Relaxed structures: InP

In InP, a fraction x of the In atoms was replaced by Ga. Every composition used one cell of 8 atoms with 4 of these sites, and the atoms and the lattice relaxed.

In3GaP4 (P-43m), relaxed in LDA (GPAW):
{"group": "P-43m", "cell": {"a": 5.719}, "sites": [["Ga", "1a", 0, 0, 0], ["In", "3c", 0, 0.5, 0.5], ["P", "4e", 0.2403, 0.2403, 0.2403]]}

InGaP2 (P-4m2), relaxed in LDA (GPAW):
{"group": "P-4m2", "cell": {"a": 3.968, "c": 5.649}, "sites": [["Ga", "1a", 0, 0, 0], ["In", "1c", 0.5, 0.5, 0.5], ["P", "2g", 0, 0.5, 0.7686]]}

InGa3P4 (P-43m), relaxed in LDA (GPAW):
{"group": "P-43m", "cell": {"a": 5.53}, "sites": [["Ga", "3d", 0, 0, 0.5], ["In", "1b", 0.5, 0.5, 0.5], ["P", "4e", 0.241, 0.241, 0.759]]}
